Relaxed structures: NaAg3ZrSe4

In NaAg3ZrSe4, a fraction x of the Se atoms was replaced by S. Every composition used one cell of 9 atoms with 4 of these sites, and the atoms and the lattice relaxed.

NaAg3ZrSe4 (P-43m), relaxed in HSE06 (our DFT code):
{"group": "P-43m", "cell": {"a": 6.353}, "sites": [["Ag", "3c", 0, 0.5, 0.5], ["Na", "1a", 0, 0, 0], ["Se", "4e", 0.2683, 0.2683, 0.2683], ["Zr", "1b", 0.5, 0.5, 0.5]]}

NaAg3ZrSe4 (P-43m), relaxed in PBEsol (our DFT code):
{"group": "P-43m", "cell": {"a": 6.227}, "sites": [["Ag", "3c", 0, 0.5, 0.5], ["Na", "1a", 0, 0, 0], ["Se", "4e", 0.2643, 0.2643, 0.2643], ["Zr", "1b", 0.5, 0.5, 0.5]]}

NaAg3ZrSe4 (P-43m), relaxed in BLYP (VASP):
{"group": "P-43m", "cell": {"a": 6.519}, "sites": [["Ag", "3c", 0, 0.5, 0.5], ["Na", "1a", 0, 0, 0], ["Se", "4e", 0.2693, 0.2693, 0.2693], ["Zr", "1b", 0.5, 0.5, 0.5]]}

NaAg3ZrSe4 (P-43m), relaxed in GAM (VASP):
{"group": "P-43m", "cell": {"a": 6.52}, "sites": [["Ag", "3c", 0, 0.5, 0.5], ["Na", "1a", 0, 0, 0], ["Se", "4e", 0.2715, 0.2715, 0.2715], ["Zr", "1b", 0.5, 0.5, 0.5]]}

NaAg3ZrSe4 (P-43m), relaxed in r2SCAN+rVV10 (our DFT code):
{"group": "P-43m", "cell": {"a": 6.263}, "sites": [["Ag", "3c", 0, 0.5, 0.5], ["Na", "1a", 0, 0, 0], ["Se", "4e", 0.2642, 0.2642, 0.2642], ["Zr", "1b", 0.5, 0.5, 0.5]]}

NaAg3ZrSe3S (R3m), relaxed in PBEsol (our DFT code):
{"group": "R3m", "cell": {"a": 8.617, "c": 10.931}, "sites": [["Ag", "9b", 0.0021, 0.501, 0.9951], ["Na", "3a", 0, 0, 0.0269], ["S", "3a", 0, 0, 0.2761], ["Se", "9b", 0.0102, 0.5051, 0.2383], ["Zr", "3a", 0, 0, 0.4969]]}

NaAg3ZrSe3S (R3m), relaxed in r2SCAN (our DFT code):
{"group": "R3m", "cell": {"a": 8.778, "c": 11.008}, "sites": [["Ag", "9b", 0.0024, 0.5012, 0.9951], ["Na", "3a", 0, 0, 0.0229], ["S", "3a", 0, 0, 0.2767], ["Se", "9b", 0.0143, 0.5072, 0.2393], ["Zr", "3a", 0, 0, 0.4972]]}

NaAg3ZrSe3S (R3m), relaxed in GAM (VASP):
{"group": "R3m", "cell": {"a": 9.071, "c": 11.306}, "sites": [["Ag", "9b", 0.002, 0.501, 0.9937], ["Na", "3a", 0, 0, 0.0258], ["S", "3a", 0, 0, 0.283], ["Se", "9b", 0.0217, 0.5109, 0.2376], ["Zr", "3a", 0, 0, 0.4974]]}

NaAg3ZrSe3S (R3m), relaxed in r2SCAN+rVV10 (our DFT code):
{"group": "R3m", "cell": {"a": 8.683, "c": 10.973}, "sites": [["Ag", "9b", 0.0015, 0.5008, 0.9952], ["Na", "3a", 0, 0, 0.0253], ["S", "3a", 0, 0, 0.2759], ["Se", "9b", 0.0106, 0.5053, 0.2388], ["Zr", "3a", 0, 0, 0.4969]]}

NaAg3ZrSe2S2 (Cmm2), relaxed in PBEsol (our DFT code):
{"group": "Cmm2", "cell": {"a": 8.481, "b": 8.814, "c": 6.112}, "sites": [["Ag", "2b", 0, 0.5, 0.9944], ["Ag", "4c", 0.25, 0.25, 0.4871], ["Na", "2a", 0, 0, 0.0546], ["S", "4e", 0, 0.2777, 0.2617], ["Se", "4d", 0.2475, 0.5, 0.73], ["Zr", "2b", 0, 0.5, 0.4934]]}

NaAg3ZrSe2S2 (Cmm2), relaxed in BLYP (VASP):
{"group": "Cmm2", "cell": {"a": 9.003, "b": 9.103, "c": 6.403}, "sites": [["Ag", "2b", 0, 0.5, 0.9958], ["Ag", "4c", 0.25, 0.25, 0.4871], ["Na", "2a", 0, 0, 0.0388], ["S", "4e", 0, 0.2794, 0.2705], ["Se", "4d", 0.2379, 0.5, 0.7279], ["Zr", "2b", 0, 0.5, 0.4944]]}

NaAg3ZrSe2S2 (Cmm2), relaxed in GAM (VASP):
{"group": "Cmm2", "cell": {"a": 8.977, "b": 9.096, "c": 6.393}, "sites": [["Ag", "2b", 0, 0.5, 0.9922], ["Ag", "4c", 0.25, 0.25, 0.4848], ["Na", "2a", 0, 0, 0.0474], ["S", "4e", 0, 0.2836, 0.2729], ["Se", "4d", 0.2373, 0.5, 0.7251], ["Zr", "2b", 0, 0.5, 0.4949]]}

NaAg3ZrSe2S2 (Cmm2), relaxed in r2SCAN+rVV10 (our DFT code):
{"group": "Cmm2", "cell": {"a": 8.563, "b": 8.848, "c": 6.15}, "sites": [["Ag", "2b", 0, 0.5, 0.9939], ["Ag", "4c", 0.25, 0.25, 0.4878], ["Na", "2a", 0, 0, 0.0499], ["S", "4e", 0, 0.2772, 0.2626], ["Se", "4d", 0.2467, 0.5, 0.7308], ["Zr", "2b", 0, 0.5, 0.4938]]}

NaAg3ZrSeS3 (R3m), relaxed in PBEsol (our DFT code):
{"group": "R3m", "cell": {"a": 8.647, "c": 10.345}, "sites": [["Ag", "9b", 0.168, 0.336, 0.3387], ["Na", "3a", 0, 0, 0.9734], ["S", "9b", 0.0298, 0.5149, 0.2501], ["Se", "3a", 0, 0, 0.2569], ["Zr", "3a", 0, 0, 0.5033]]}

NaAg3ZrSeS3 (R3m), relaxed in r2SCAN (our DFT code):
{"group": "R3m", "cell": {"a": 8.744, "c": 10.573}, "sites": [["Ag", "9b", 0.1682, 0.3365, 0.3386], ["Na", "3a", 0, 0, 0.979], ["S", "9b", 0.031, 0.5155, 0.2477], ["Se", "3a", 0, 0, 0.2597], ["Zr", "3a", 0, 0, 0.5026]]}

NaAg3ZrSeS3 (R3m), relaxed in GAM (VASP):
{"group": "R3m", "cell": {"a": 8.967, "c": 10.946}, "sites": [["Ag", "9b", 0.1681, 0.3362, 0.3397], ["Na", "3a", 0, 0, 0.9787], ["S", "9b", 0.0393, 0.5196, 0.2448], ["Se", "3a", 0, 0, 0.2654], ["Zr", "3a", 0, 0, 0.5023]]}

NaAg3ZrSeS3 (R3m), relaxed in r2SCAN+rVV10 (our DFT code):
{"group": "R3m", "cell": {"a": 8.689, "c": 10.455}, "sites": [["Ag", "9b", 0.1679, 0.3359, 0.3386], ["Na", "3a", 0, 0, 0.9766], ["S", "9b", 0.0293, 0.5147, 0.2491], ["Se", "3a", 0, 0, 0.2572], ["Zr", "3a", 0, 0, 0.5029]]}

NaAg3ZrS4 (P-43m), relaxed in HSE06 (our DFT code):
{"group": "P-43m", "cell": {"a": 6.15}, "sites": [["Ag", "3c", 0, 0.5, 0.5], ["Na", "1a", 0, 0, 0], ["S", "4e", 0.2723, 0.2723, 0.2723], ["Zr", "1b", 0.5, 0.5, 0.5]]}

NaAg3ZrS4 (P-43m), relaxed in PBEsol (our DFT code):
{"group": "P-43m", "cell": {"a": 6.024}, "sites": [["Ag", "3c", 0, 0.5, 0.5], ["Na", "1a", 0, 0, 0], ["S", "4e", 0.268, 0.268, 0.268], ["Zr", "1b", 0.5, 0.5, 0.5]]}

NaAg3ZrS4 (P-43m), relaxed in GAM (VASP):
{"group": "P-43m", "cell": {"a": 6.28}, "sites": [["Ag", "3c", 0, 0.5, 0.5], ["Na", "1a", 0, 0, 0], ["S", "4e", 0.2763, 0.2763, 0.2763], ["Zr", "1b", 0.5, 0.5, 0.5]]}

NaAg3ZrS4 (P-43m), relaxed in r2SCAN+rVV10 (our DFT code):
{"group": "P-43m", "cell": {"a": 6.065}, "sites": [["Ag", "3c", 0, 0.5, 0.5], ["Na", "1a", 0, 0, 0], ["S", "4e", 0.268, 0.268, 0.268], ["Zr", "1b", 0.5, 0.5, 0.5]]}
